Relaxed structures: Nb3Rh

In Nb3Rh, every Nb atom was replaced by Mo, Hf or W. Each began in the structure of Nb3Rh, and the atoms and the lattice relaxed within its symmetry.

Nb3Rh (Fm-3m), relaxed in BEEF-vdW (VASP):
{"group": "Fm-3m", "cell": {"a": 6.479}, "sites": [["Nb", "4a", 0, 0, 0], ["Nb", "8c", 0.25, 0.25, 0.25], ["Rh", "4b", 0, 0, 0.5]]}

Nb3Rh (Fm-3m), relaxed in MS2 (GPAW):
{"group": "Fm-3m", "cell": {"a": 6.419}, "sites": [["Nb", "4a", 0, 0, 0], ["Nb", "8c", 0.25, 0.25, 0.25], ["Rh", "4b", 0, 0, 0.5]]}

Nb3Rh (Fm-3m), relaxed in HSE06 (our DFT code):
{"group": "Fm-3m", "cell": {"a": 6.413}, "sites": [["Nb", "4a", 0, 0, 0], ["Nb", "8c", 0.25, 0.25, 0.25], ["Rh", "4b", 0, 0, 0.5]]}

Nb3Rh (Fm-3m), relaxed in HISS (our DFT code):
{"group": "Fm-3m", "cell": {"a": 6.402}, "sites": [["Nb", "4a", 0, 0, 0], ["Nb", "8c", 0.25, 0.25, 0.25], ["Rh", "4b", 0, 0, 0.5]]}

Mo3Rh (Fm-3m), unstable to distortion according to a learned potential, relaxed in r2SCAN (our DFT code):
{"group": "Fm-3m", "cell": {"a": 6.251}, "sites": [["Mo", "4a", 0, 0, 0], ["Mo", "8c", 0.25, 0.25, 0.25], ["Rh", "4b", 0, 0, 0.5]]}

Mo3Rh (Fm-3m), unstable to distortion according to a learned potential, relaxed in PBEsol (our DFT code):
{"group": "Fm-3m", "cell": {"a": 6.214}, "sites": [["Mo", "4a", 0, 0, 0], ["Mo", "8c", 0.25, 0.25, 0.25], ["Rh", "4b", 0, 0, 0.5]]}

Mo3Rh (Fm-3m), unstable to distortion according to a learned potential, relaxed in LDA (VASP):
{"group": "Fm-3m", "cell": {"a": 6.183}, "sites": [["Mo", "4a", 0, 0, 0], ["Mo", "8c", 0.25, 0.25, 0.25], ["Rh", "4b", 0, 0, 0.5]]}

Mo3Rh (Fm-3m), unstable to distortion according to a learned potential, relaxed in BEEF-vdW (VASP):
{"group": "Fm-3m", "cell": {"a": 6.299}, "sites": [["Mo", "4a", 0, 0, 0], ["Mo", "8c", 0.25, 0.25, 0.25], ["Rh", "4b", 0, 0, 0.5]]}

Mo3Rh (Fm-3m), unstable to distortion according to a learned potential, relaxed in MS2 (GPAW):
{"group": "Fm-3m", "cell": {"a": 6.236}, "sites": [["Mo", "4a", 0, 0, 0], ["Mo", "8c", 0.25, 0.25, 0.25], ["Rh", "4b", 0, 0, 0.5]]}

Mo3Rh (Fm-3m), unstable to distortion according to a learned potential, relaxed in HSE06 (our DFT code):
{"group": "Fm-3m", "cell": {"a": 6.219}, "sites": [["Mo", "4a", 0, 0, 0], ["Mo", "8c", 0.25, 0.25, 0.25], ["Rh", "4b", 0, 0, 0.5]]}

Mo3Rh (Fm-3m), unstable to distortion according to a learned potential, relaxed in HISS (our DFT code):
{"group": "Fm-3m", "cell": {"a": 6.203}, "sites": [["Mo", "4a", 0, 0, 0], ["Mo", "8c", 0.25, 0.25, 0.25], ["Rh", "4b", 0, 0, 0.5]]}

Hf3Rh (Fm-3m), relaxed in PBEsol (our DFT code):
{"group": "Fm-3m", "cell": {"a": 6.66}, "sites": [["Hf", "4a", 0, 0, 0], ["Hf", "8c", 0.25, 0.25, 0.25], ["Rh", "4b", 0, 0, 0.5]]}

Hf3Rh (Fm-3m), relaxed in LDA (VASP):
{"group": "Fm-3m", "cell": {"a": 6.586}, "sites": [["Hf", "4a", 0, 0, 0], ["Hf", "8c", 0.25, 0.25, 0.25], ["Rh", "4b", 0, 0, 0.5]]}

Hf3Rh (Fm-3m), relaxed in BEEF-vdW (VASP):
{"group": "Fm-3m", "cell": {"a": 6.769}, "sites": [["Hf", "4a", 0, 0, 0], ["Hf", "8c", 0.25, 0.25, 0.25], ["Rh", "4b", 0, 0, 0.5]]}

Hf3Rh (Fm-3m), relaxed in MS2 (GPAW):
{"group": "Fm-3m", "cell": {"a": 6.673}, "sites": [["Hf", "4a", 0, 0, 0], ["Hf", "8c", 0.25, 0.25, 0.25], ["Rh", "4b", 0, 0, 0.5]]}

Hf3Rh (Fm-3m), relaxed in HSE06 (our DFT code):
{"group": "Fm-3m", "cell": {"a": 6.735}, "sites": [["Hf", "4a", 0, 0, 0], ["Hf", "8c", 0.25, 0.25, 0.25], ["Rh", "4b", 0, 0, 0.5]]}

Hf3Rh (Fm-3m), relaxed in HISS (our DFT code):
{"group": "Fm-3m", "cell": {"a": 6.731}, "sites": [["Hf", "4a", 0, 0, 0], ["Hf", "8c", 0.25, 0.25, 0.25], ["Rh", "4b", 0, 0, 0.5]]}

W3Rh (Fm-3m), unstable to distortion according to a learned potential, relaxed in PBEsol (our DFT code):
{"group": "Fm-3m", "cell": {"a": 6.255}, "sites": [["Rh", "4b", 0, 0, 0.5], ["W", "4a", 0, 0, 0], ["W", "8c", 0.25, 0.25, 0.25]]}

W3Rh (Fm-3m), unstable to distortion according to a learned potential, relaxed in LDA (VASP):
{"group": "Fm-3m", "cell": {"a": 6.228}, "sites": [["Rh", "4b", 0, 0, 0.5], ["W", "4a", 0, 0, 0], ["W", "8c", 0.25, 0.25, 0.25]]}

W3Rh (Fm-3m), unstable to distortion according to a learned potential, relaxed in BEEF-vdW (VASP):
{"group": "Fm-3m", "cell": {"a": 6.333}, "sites": [["Rh", "4b", 0, 0, 0.5], ["W", "4a", 0, 0, 0], ["W", "8c", 0.25, 0.25, 0.25]]}

W3Rh (Fm-3m), unstable to distortion according to a learned potential, relaxed in MS2 (GPAW):
{"group": "Fm-3m", "cell": {"a": 6.253}, "sites": [["Rh", "4b", 0, 0, 0.5], ["W", "4a", 0, 0, 0], ["W", "8c", 0.25, 0.25, 0.25]]}

W3Rh (Fm-3m), unstable to distortion according to a learned potential, relaxed in HSE06 (our DFT code):
{"group": "Fm-3m", "cell": {"a": 6.268}, "sites": [["Rh", "4b", 0, 0, 0.5], ["W", "4a", 0, 0, 0], ["W", "8c", 0.25, 0.25, 0.25]]}

W3Rh (Fm-3m), unstable to distortion according to a learned potential, relaxed in HISS (our DFT code):
{"group": "Fm-3m", "cell": {"a": 6.252}, "sites": [["Rh", "4b", 0, 0, 0.5], ["W", "4a", 0, 0, 0], ["W", "8c", 0.25, 0.25, 0.25]]}

Hf3Rh (Fm-3m), held on the lattice of Nb3Rh, relaxed in r2SCAN (our DFT code):
{"group": "Fm-3m", "cell": {"a": 6.442}, "sites": [["Hf", "4a", 0, 0, 0], ["Hf", "8c", 0.25, 0.25, 0.25], ["Rh", "4b", 0, 0, 0.5]]}

Hf3Rh (Fm-3m), held on the lattice of Nb3Rh, relaxed in PBEsol (our DFT code):
{"group": "Fm-3m", "cell": {"a": 6.393}, "sites": [["Hf", "4a", 0, 0, 0], ["Hf", "8c", 0.25, 0.25, 0.25], ["Rh", "4b", 0, 0, 0.5]]}

Hf3Rh (Fm-3m), held on the lattice of Nb3Rh, relaxed in LDA (VASP):
{"group": "Fm-3m", "cell": {"a": 6.35}, "sites": [["Hf", "4a", 0, 0, 0], ["Hf", "8c", 0.25, 0.25, 0.25], ["Rh", "4b", 0, 0, 0.5]]}

Hf3Rh (Fm-3m), held on the lattice of Nb3Rh, relaxed in BEEF-vdW (VASP):
{"group": "Fm-3m", "cell": {"a": 6.479}, "sites": [["Hf", "4a", 0, 0, 0], ["Hf", "8c", 0.25, 0.25, 0.25], ["Rh", "4b", 0, 0, 0.5]]}

Hf3Rh (Fm-3m), held on the lattice of Nb3Rh, relaxed in MS2 (GPAW):
{"group": "Fm-3m", "cell": {"a": 6.419}, "sites": [["Hf", "4a", 0, 0, 0], ["Hf", "8c", 0.25, 0.25, 0.25], ["Rh", "4b", 0, 0, 0.5]]}

Hf3Rh (Fm-3m), held on the lattice of Nb3Rh, relaxed in HSE06 (our DFT code):
{"group": "Fm-3m", "cell": {"a": 6.413}, "sites": [["Hf", "4a", 0, 0, 0], ["Hf", "8c", 0.25, 0.25, 0.25], ["Rh", "4b", 0, 0, 0.5]]}

Hf3Rh (Fm-3m), held on the lattice of Nb3Rh, relaxed in HISS (our DFT code):
{"group": "Fm-3m", "cell": {"a": 6.403}, "sites": [["Hf", "4a", 0, 0, 0], ["Hf", "8c", 0.25, 0.25, 0.25], ["Rh", "4b", 0, 0, 0.5]]}
